Computed properties of Co2AgCu3Al2 (R3m)

Co2AgCu3Al2 was modelled from Ni2AgCu3Al2 (R3m; itself made from Cu3Al by substitution) by replacing Ni by Co.

Structure relaxed by r2SCAN in the program VASP. Relaxed separately: PBEsol (GPAW) and the machine-learned potential SevenNet-l3i5.

Computing times, on virtual CPUs of a shared AMD EPYC server
Method | k-points | One run
r2SCAN (VASP) | 11×11×11 | not given
PBEsol (GPAW) | 11×11×11 | 27 min on 8 CPUs
SevenNet-l3i5 | n/a | under 1 s on 1 CPU
PBEsol+DMFT (w2dynamics) | 10×10×10 | not given
One run is the wall time to compute the 8-atom cell from scratch, at fixed geometry with those k-points, plus any analysis of its bands, orbitals and charges, which differs between methods. DMFT's k-points and times are for primitive cells, which can have fewer atoms, and one run covers its bands and all the iterations of its loop.

A machine-learned potential finds that this structure, once disturbed, distorts and gains at least 31 meV per atom. r2SCAN tends to overstate a metal's moments. Bulk Co2AgCu3Al2 was computed with parallel spins. At its relaxed geometry under PBEsol, one antiparallel start ends within 15 meV per magnetic atom, so the true order is left open. That test may not hold for r2SCAN, which finds much larger moments.

data_Co2AgCu3Al2
_symmetry_space_group_name_H-M 'R3m'
_symmetry_Int_Tables_number 160
_cell_length_a 4.142
_cell_length_b 4.142
_cell_length_c 20.518
_cell_angle_alpha 90
_cell_angle_beta 90
_cell_angle_gamma 120
loop_
_atom_site_label
_atom_site_fract_x
_atom_site_fract_y
_atom_site_fract_z
Al1 0 0 0.0041
Al2 0 0 0.4969
Co1 0 0 0.8774
Co2 0 0 0.1222
Cu1 0 0 0.2425
Cu2 0 0 0.7555
Cu3 0 0 0.3758
Ag1 0 0 0.6256

Formation energy (eV/atom): r2SCAN gives −0.054, PBEsol gives −0.069, SevenNet-l3i5 gives −0.095
Spin moment per atom (μB): r2SCAN gives 0.35, PBEsol gives 0.15
Volume per atom (Å³): r2SCAN gives 12.70, PBEsol gives 12.30, SevenNet-l3i5 gives 12.65
Bulk modulus (GPa): SevenNet-l3i5 gives 123

It has no band gap in r2SCAN, and the states at the Fermi level are mainly Co d and Cu d. Dynamical mean-field theory (PBEsol+DMFT in w2dynamics; U = 7.3 eV and J = 0.88 eV on Co d) describes the paramagnet at 600 K. Such results depend on U and J. The paramagnet is a Fermi liquid. It has a mass enhancement of 1.8 and no large unscreened d moment.

At 0 K, SevenNet-l3i5 finds a vibration that is very soft or unstable.